Relaxed structures: Sc2HfGa

The outermost plane of Ga on both faces of a (110) film of Sc2HfGa was replaced by Al, In or Pb. The film has 16 atoms in its cell. They relaxed, at the in-plane lattice that an earlier step gave it.

A (110) film of Sc2HfGa, about 9 Å thick (on the ordered crystal's own axes), relaxed in PBEsol:
16
Lattice="7.984 0 0 0 4.5116 0 0 0 19.7589" pbc="T T F"
Ga 3.992 0 6.462
Sc 2.219 2.256 6.495
Sc 5.765 2.256 6.495
Hf 0 0 6.724
Hf 0 2.256 8.635
Sc 2.181 0 8.729
Sc 5.803 0 8.729
Ga 3.992 2.256 8.77
Ga 3.992 0 10.989
Sc 2.181 2.256 11.03
Sc 5.803 2.256 11.03
Hf 0 0 11.124
Hf 0 2.256 13.035
Sc 2.219 0 13.264
Sc 5.765 0 13.264
Ga 3.992 2.256 13.297

A (110) film of Sc2HfGa, about 9 Å thick (on the ordered crystal's own axes), with Al for the outermost Ga, relaxed in PBEsol:
16
Lattice="7.984 0 0 0 4.5116 0 0 0 19.8538" pbc="T T F"
Al 3.992 0 6.469
Sc 2.131 2.256 6.523
Sc 5.853 2.256 6.523
Hf 0 0 6.816
Hf 0 2.256 8.726
Ga 3.992 2.256 8.698
Sc 2.192 0 8.797
Sc 5.792 0 8.797
Hf 0 0 11.128
Sc 2.192 2.256 11.057
Sc 5.792 2.256 11.057
Ga 3.992 0 11.156
Hf 0 2.256 13.038
Sc 2.131 0 13.33
Sc 5.853 0 13.33
Al 3.992 2.256 13.385

A (110) film of Sc2HfGa, about 9 Å thick (on the ordered crystal's own axes), with In for the outermost Ga, relaxed in PBEsol:
16
Lattice="7.984 0 0 0 4.5116 0 0 0 19.8538" pbc="T T F"
In 3.992 0 6.249
Sc 2.077 2.256 6.523
Sc 5.907 2.256 6.523
Hf 0 0 6.843
Ga 3.992 2.256 8.694
Sc 2.214 0 8.792
Sc 5.77 0 8.792
Hf 0 2.256 8.758
Hf 0 0 11.096
Sc 2.214 2.256 11.062
Sc 5.77 2.256 11.062
Ga 3.992 0 11.159
Hf 0 2.256 13.011
Sc 2.077 0 13.331
Sc 5.907 0 13.331
In 3.992 2.256 13.605

A (110) film of Sc2HfGa, about 9 Å thick (on the ordered crystal's own axes), with Pb for the outermost Ga, relaxed in PBEsol:
16
Lattice="7.984 0 0 0 4.5116 0 0 0 19.8538" pbc="T T F"
Pb 3.992 0 5.945
Sc 2.192 2.256 6.553
Sc 5.792 2.256 6.553
Hf 0 0 6.759
Hf 0 2.256 8.717
Sc 2.211 0 8.756
Sc 5.773 0 8.756
Ga 3.992 2.256 8.857
Ga 3.992 0 10.997
Hf 0 0 11.137
Sc 2.211 2.256 11.098
Sc 5.773 2.256 11.098
Hf 0 2.256 13.095
Sc 2.192 0 13.301
Sc 5.792 0 13.301
Pb 3.992 2.256 13.909
